Orthorhombic RuCo2PtAl4 from first principles

The starting structure is that of CoAl (Pm-3m), with 1/4 of the Co replaced by Pt and 1/4 of the Co replaced by Ru in one ordered arrangement.

We optimised the atoms and lattice with plane-wave PBEsol in VASP, keeping the symmetry. For comparison we relaxed it with the machine-learned potential SevenNet-0.

Computing times, on virtual CPUs of a shared server
Method | k-points | One run
PBEsol (VASP) | 8×8×13 | not given
r2SCAN (GPAW) | 8×8×13 | 4.7 min on 8 CPUs
SevenNet-0 | n/a | under 1 s on 1 CPU
One run is the wall time to compute the 8-atom cell from scratch, at fixed geometry with those k-points, plus any analysis of its bands, orbitals and charges, which differs between methods.

The density of states is a broadened average over interpolated bands, and can be 20% or more from the value at the Fermi level itself. The properties listed below are for a state with no moment on Co.

The crystal is orthorhombic (Cmmm). Its primitive cell in JSON:
{"lattice_angstrom": [[3.8433, 5.1662, 0.0], [-6.439, 0.0, 0.0], [0.0, 0.0, 2.9967]], "species": ["Al", "Al", "Al", "Al", "Co", "Co", "Ru", "Pt"], "fractional": [[0.6276, 0.8917, 0.0], [0.3724, 0.1083, 0.0], [0.1083, 0.3724, 0.0], [0.8917, 0.6276, 0.0], [0.7449, 0.2551, 0.5], [0.2551, 0.7449, 0.5], [0.0, 0.0, 0.5], [0.5, 0.5, 0.5]]}

Property | PBEsol | SevenNet-0
Formation energy (eV/atom) | −0.755 | −0.787
Volume per atom (Å³) | 12.46 | 12.83
Bulk modulus (GPa) | n/a | 194
Density of states at E_F (states/eV per atom) | 0.36 | n/a
Highest phonon at Γ (cm⁻¹) | n/a | 376

It has no band gap in PBEsol, and the states at the Fermi level are mainly Co d.

At 0 K, local-orbital LDA in the program SIESTA finds no imaginary vibration at the zone centre.